Relaxed structures: Mg2ZnO3

The Mg and Zn atoms of Mg2ZnO3 were arranged in different patterns on the sites that they share. All patterns used one cell of 12 atoms with 6 of these sites, and the atoms and the lattice relaxed.

Mg2ZnO3 (C2/m), C2/m order with 50% unlike pairs, relaxed in r2SCAN (VASP):
{"group": "C2/m", "cell": {"a": 15.511, "b": 2.988, "c": 5.172, "beta": 109.41}, "sites": [["Mg", "4i", 0.0828, 0, 0.25], ["Mg", "4i", 0.2486, 0, 0.7484], ["O", "2b", 0, 0.5, 0], ["O", "2c", 0, 0, 0.5], ["O", "4i", 0.1672, 0.5, 0.4959], ["O", "4i", 0.1694, 0, 0.008], ["Zn", "4i", 0.0849, 0.5, 0.7522]]}

Mg2ZnO3 (C2/m), C2/m order with 50% unlike pairs, relaxed in PBEsol (VASP):
{"group": "C2/m", "cell": {"a": 15.537, "b": 2.995, "c": 5.181, "beta": 109.41}, "sites": [["Mg", "4i", 0.0826, 0, 0.2498], ["Mg", "4i", 0.2485, 0, 0.7484], ["O", "2b", 0, 0.5, 0], ["O", "2c", 0, 0, 0.5], ["O", "4i", 0.1672, 0.5, 0.496], ["O", "4i", 0.1692, 0, 0.0074], ["Zn", "4i", 0.0849, 0.5, 0.7521]]}

Mg2ZnO3 (C2/m), C2/m order with 44% unlike pairs, relaxed in r2SCAN (VASP):
{"group": "C2/m", "cell": {"a": 15.513, "b": 2.989, "c": 5.168, "beta": 109.41}, "sites": [["Mg", "2b", 0, 0.5, 0], ["Mg", "2c", 0, 0, 0.5], ["Mg", "4i", 0.1658, 0, 0.3319], ["O", "4i", 0.0814, 0, 0.9179], ["O", "4i", 0.082, 0.5, 0.4114], ["O", "4i", 0.2487, 0.5, 0.2564], ["Zn", "4i", 0.1667, 0.5, 0.8327]]}

Mg2ZnO3 (C2/m), C2/m order with 44% unlike pairs, relaxed in PBEsol (VASP):
{"group": "C2/m", "cell": {"a": 15.537, "b": 2.997, "c": 5.174, "beta": 109.34}, "sites": [["Mg", "2b", 0, 0.5, 0], ["Mg", "2c", 0, 0, 0.5], ["Mg", "4i", 0.1658, 0, 0.3317], ["O", "4i", 0.0816, 0, 0.9177], ["O", "4i", 0.082, 0.5, 0.4114], ["O", "4i", 0.2489, 0.5, 0.2558], ["Zn", "4i", 0.1667, 0.5, 0.8327]]}

Mg2ZnO3 (C2/m), relaxed in r2SCAN (VASP):
{"group": "C2/m", "cell": {"a": 5.178, "b": 2.988, "c": 7.303, "beta": 90.0}, "sites": [["Mg", "4i", 0.1669, 0.5, 0.6655], ["O", "2c", 0, 0, 0.5], ["O", "4i", 0.1665, 0.5, 0.1727], ["Zn", "2a", 0, 0, 0]]}

Mg2ZnO3 (started in C2/m), relaxed in PBEsol (VASP):
{"group": "P-3m1", "cell": {"a": 2.997, "c": 7.308}, "sites": [["Mg", "2d", "1/3", "2/3", 0.334], ["O", "1b", 0, 0, 0.5], ["O", "2d", "1/3", "2/3", 0.8281], ["Zn", "1a", 0, 0, 0]]}
